Relaxed structures: Au3SF2

A uniaxial stress strained Au3SF2 along [100]. Positive strain is tensile. Indices refer to the conventional cell of the ordered crystal (Immm). The atoms and the rest of the lattice relaxed, so that the only stress is the imposed one.

Au3SF2 (Immm), relaxed in rVV10 (our DFT code):
{"group": "Immm", "cell": {"a": 3.602, "b": 4.822, "c": 12.201}, "sites": [["Au", "2a", 0, 0, 0], ["Au", "4i", 0, 0, 0.3579], ["F", "4j", 0, 0.5, 0.2553], ["S", "2d", 0, 0.5, 0]]}

Au3SF2 (Immm), relaxed in vdW-DF3-opt1 (Quantum ESPRESSO):
{"group": "Immm", "cell": {"a": 3.524, "b": 4.717, "c": 12.113}, "sites": [["Au", "2a", 0, 0, 0], ["Au", "4i", 0, 0, 0.3608], ["F", "4j", 0, 0.5, 0.251], ["S", "2d", 0, 0.5, 0]]}

Au3SF2 (Immm), relaxed in r2SCAN+D3(BJ)-ATM (our DFT code):
{"group": "Immm", "cell": {"a": 3.539, "b": 4.702, "c": 12.094}, "sites": [["Au", "2a", 0, 0, 0], ["Au", "4i", 0, 0, 0.3606], ["F", "4j", 0, 0.5, 0.2513], ["S", "2d", 0, 0.5, 0]]}

Au3SF2 (Immm), relaxed in HSE06+D3(BJ) (our DFT code):
{"group": "Immm", "cell": {"a": 3.522, "b": 4.666, "c": 12.0}, "sites": [["Au", "2a", 0, 0, 0], ["Au", "4i", 0, 0, 0.3597], ["F", "4j", 0, 0.5, 0.2536], ["S", "2d", 0, 0.5, 0]]}

Au3SF2 (Immm), relaxed in vdW-DF2 (SIESTA):
{"group": "Immm", "cell": {"a": 3.677, "b": 5.034, "c": 12.336}, "sites": [["Au", "2a", 0, 0, 0], ["Au", "4i", 0, 0, 0.3513], ["F", "4j", 0, 0.5, 0.2679], ["S", "2d", 0, 0.5, 0]]}

Au3SF2 (Immm), +0.8% uniaxial strain along [100], relaxed in r2SCAN+D3(BJ) (our DFT code):
{"group": "Immm", "cell": {"a": 3.563, "b": 4.688, "c": 11.97}, "sites": [["Au", "2a", 0, 0, 0], ["Au", "4i", 0, 0, 0.3603], ["F", "4j", 0, 0.5, 0.2519], ["S", "2d", 0, 0.5, 0]]}

Au3SF2 (Immm), +0.8% uniaxial strain along [100], relaxed in rVV10 (our DFT code):
{"group": "Immm", "cell": {"a": 3.63, "b": 4.812, "c": 12.149}, "sites": [["Au", "2a", 0, 0, 0], ["Au", "4i", 0, 0, 0.358], ["F", "4j", 0, 0.5, 0.2545], ["S", "2d", 0, 0.5, 0]]}

Au3SF2 (Immm), +0.8% uniaxial strain along [100], relaxed in vdW-DF3-opt1 (Quantum ESPRESSO):
{"group": "Immm", "cell": {"a": 3.552, "b": 4.71, "c": 12.056}, "sites": [["Au", "2a", 0, 0, 0], ["Au", "4i", 0, 0, 0.361], ["F", "4j", 0, 0.5, 0.2502], ["S", "2d", 0, 0.5, 0]]}

Au3SF2 (Immm), +0.8% uniaxial strain along [100], relaxed in r2SCAN+D3(BJ)-ATM (our DFT code):
{"group": "Immm", "cell": {"a": 3.568, "b": 4.694, "c": 12.035}, "sites": [["Au", "2a", 0, 0, 0], ["Au", "4i", 0, 0, 0.3607], ["F", "4j", 0, 0.5, 0.2506], ["S", "2d", 0, 0.5, 0]]}

Au3SF2 (Immm), +0.8% uniaxial strain along [100], relaxed in HSE06+D3(BJ) (our DFT code):
{"group": "Immm", "cell": {"a": 3.55, "b": 4.661, "c": 11.942}, "sites": [["Au", "2a", 0, 0, 0], ["Au", "4i", 0, 0, 0.3598], ["F", "4j", 0, 0.5, 0.2528], ["S", "2d", 0, 0.5, 0]]}

Au3SF2 (Immm), +0.8% uniaxial strain along [100], relaxed in vdW-DF2 (SIESTA):
{"group": "Immm", "cell": {"a": 3.708, "b": 5.021, "c": 12.296}, "sites": [["Au", "2a", 0, 0, 0], ["Au", "4i", 0, 0, 0.3517], ["F", "4j", 0, 0.5, 0.2665], ["S", "2d", 0, 0.5, 0]]}

Au3SF2 (Immm), +1.6% uniaxial strain along [100], relaxed in r2SCAN+D3(BJ) (our DFT code):
{"group": "Immm", "cell": {"a": 3.592, "b": 4.681, "c": 11.911}, "sites": [["Au", "2a", 0, 0, 0], ["Au", "4i", 0, 0, 0.3604], ["F", "4j", 0, 0.5, 0.2513], ["S", "2d", 0, 0.5, 0]]}

Au3SF2 (Immm), +1.6% uniaxial strain along [100], relaxed in rVV10 (our DFT code):
{"group": "Immm", "cell": {"a": 3.659, "b": 4.803, "c": 12.094}, "sites": [["Au", "2a", 0, 0, 0], ["Au", "4i", 0, 0, 0.3581], ["F", "4j", 0, 0.5, 0.2538], ["S", "2d", 0, 0.5, 0]]}

Au3SF2 (Immm), +1.6% uniaxial strain along [100], relaxed in vdW-DF3-opt1 (Quantum ESPRESSO):
{"group": "Immm", "cell": {"a": 3.58, "b": 4.702, "c": 11.997}, "sites": [["Au", "2a", 0, 0, 0], ["Au", "4i", 0, 0, 0.3611], ["F", "4j", 0, 0.5, 0.2495], ["S", "2d", 0, 0.5, 0]]}

Au3SF2 (Immm), +1.6% uniaxial strain along [100], relaxed in r2SCAN+D3(BJ)-ATM (our DFT code):
{"group": "Immm", "cell": {"a": 3.596, "b": 4.686, "c": 11.976}, "sites": [["Au", "2a", 0, 0, 0], ["Au", "4i", 0, 0, 0.3608], ["F", "4j", 0, 0.5, 0.25], ["S", "2d", 0, 0.5, 0]]}

Au3SF2 (Immm), +1.6% uniaxial strain along [100], relaxed in HSE06+D3(BJ) (our DFT code):
{"group": "Immm", "cell": {"a": 3.578, "b": 4.657, "c": 11.883}, "sites": [["Au", "2a", 0, 0, 0], ["Au", "4i", 0, 0, 0.3599], ["F", "4j", 0, 0.5, 0.2522], ["S", "2d", 0, 0.5, 0]]}

Au3SF2 (Immm), +1.6% uniaxial strain along [100], relaxed in vdW-DF2 (SIESTA):
{"group": "Immm", "cell": {"a": 3.737, "b": 5.011, "c": 12.249}, "sites": [["Au", "2a", 0, 0, 0], ["Au", "4i", 0, 0, 0.3519], ["F", "4j", 0, 0.5, 0.2655], ["S", "2d", 0, 0.5, 0]]}

Au3SF2 (Immm), +2.4% uniaxial strain along [100], relaxed in r2SCAN+D3(BJ) (our DFT code):
{"group": "Immm", "cell": {"a": 3.62, "b": 4.674, "c": 11.853}, "sites": [["Au", "2a", 0, 0, 0], ["Au", "4i", 0, 0, 0.3605], ["F", "4j", 0, 0.5, 0.2508], ["S", "2d", 0, 0.5, 0]]}

Au3SF2 (Immm), +2.4% uniaxial strain along [100], relaxed in rVV10 (our DFT code):
{"group": "Immm", "cell": {"a": 3.688, "b": 4.794, "c": 12.038}, "sites": [["Au", "2a", 0, 0, 0], ["Au", "4i", 0, 0, 0.3582], ["F", "4j", 0, 0.5, 0.2532], ["S", "2d", 0, 0.5, 0]]}

Au3SF2 (Immm), +2.4% uniaxial strain along [100], relaxed in vdW-DF3-opt1 (Quantum ESPRESSO):
{"group": "Immm", "cell": {"a": 3.608, "b": 4.694, "c": 11.938}, "sites": [["Au", "2a", 0, 0, 0], ["Au", "4i", 0, 0, 0.3611], ["F", "4j", 0, 0.5, 0.249], ["S", "2d", 0, 0.5, 0]]}

Au3SF2 (Immm), +2.4% uniaxial strain along [100], relaxed in r2SCAN+D3(BJ)-ATM (our DFT code):
{"group": "Immm", "cell": {"a": 3.625, "b": 4.678, "c": 11.918}, "sites": [["Au", "2a", 0, 0, 0], ["Au", "4i", 0, 0, 0.3609], ["F", "4j", 0, 0.5, 0.2495], ["S", "2d", 0, 0.5, 0]]}

Au3SF2 (Immm), +2.4% uniaxial strain along [100], relaxed in HSE06+D3(BJ) (our DFT code):
{"group": "Immm", "cell": {"a": 3.606, "b": 4.653, "c": 11.822}, "sites": [["Au", "2a", 0, 0, 0], ["Au", "4i", 0, 0, 0.36], ["F", "4j", 0, 0.5, 0.2516], ["S", "2d", 0, 0.5, 0]]}

Au3SF2 (Immm), +2.4% uniaxial strain along [100], relaxed in vdW-DF2 (SIESTA):
{"group": "Immm", "cell": {"a": 3.767, "b": 5.004, "c": 12.195}, "sites": [["Au", "2a", 0, 0, 0], ["Au", "4i", 0, 0, 0.352], ["F", "4j", 0, 0.5, 0.2649], ["S", "2d", 0, 0.5, 0]]}

Au3SF2 (Immm), +2.4% uniaxial strain along [100], other dimensions held, relaxed in r2SCAN+D3(BJ) (our DFT code):
{"group": "Immm", "cell": {"a": 3.62, "b": 4.695, "c": 12.033}, "sites": [["Au", "2a", 0, 0, 0], ["Au", "4i", 0, 0, 0.3614], ["F", "4j", 0, 0.5, 0.2477], ["S", "2d", 0, 0.5, 0]]}

Au3SF2 (Immm), +2.4% uniaxial strain along [100], other dimensions held, relaxed in rVV10 (our DFT code):
{"group": "Immm", "cell": {"a": 3.688, "b": 4.821, "c": 12.204}, "sites": [["Au", "2a", 0, 0, 0], ["Au", "4i", 0, 0, 0.359], ["F", "4j", 0, 0.5, 0.2504], ["S", "2d", 0, 0.5, 0]]}

Au3SF2 (Immm), +2.4% uniaxial strain along [100], other dimensions held, relaxed in vdW-DF3-opt1 (Quantum ESPRESSO):
{"group": "Immm", "cell": {"a": 3.608, "b": 4.717, "c": 12.115}, "sites": [["Au", "2a", 0, 0, 0], ["Au", "4i", 0, 0, 0.3623], ["F", "4j", 0, 0.5, 0.2457], ["S", "2d", 0, 0.5, 0]]}

Au3SF2 (Immm), +2.4% uniaxial strain along [100], other dimensions held, relaxed in r2SCAN+D3(BJ)-ATM (our DFT code):
{"group": "Immm", "cell": {"a": 3.625, "b": 4.702, "c": 12.092}, "sites": [["Au", "2a", 0, 0, 0], ["Au", "4i", 0, 0, 0.3618], ["F", "4j", 0, 0.5, 0.2464], ["S", "2d", 0, 0.5, 0]]}

Au3SF2 (Immm), +2.4% uniaxial strain along [100], other dimensions held, relaxed in HSE06+D3(BJ) (our DFT code):
{"group": "Immm", "cell": {"a": 3.606, "b": 4.666, "c": 12.001}, "sites": [["Au", "2a", 0, 0, 0], ["Au", "4i", 0, 0, 0.3609], ["F", "4j", 0, 0.5, 0.2486], ["S", "2d", 0, 0.5, 0]]}

Au3SF2 (Immm), +2.4% uniaxial strain along [100], other dimensions held, relaxed in vdW-DF2 (SIESTA):
{"group": "Immm", "cell": {"a": 3.767, "b": 5.031, "c": 12.338}, "sites": [["Au", "2a", 0, 0, 0], ["Au", "4i", 0, 0, 0.3526], ["F", "4j", 0, 0.5, 0.2622], ["S", "2d", 0, 0.5, 0]]}
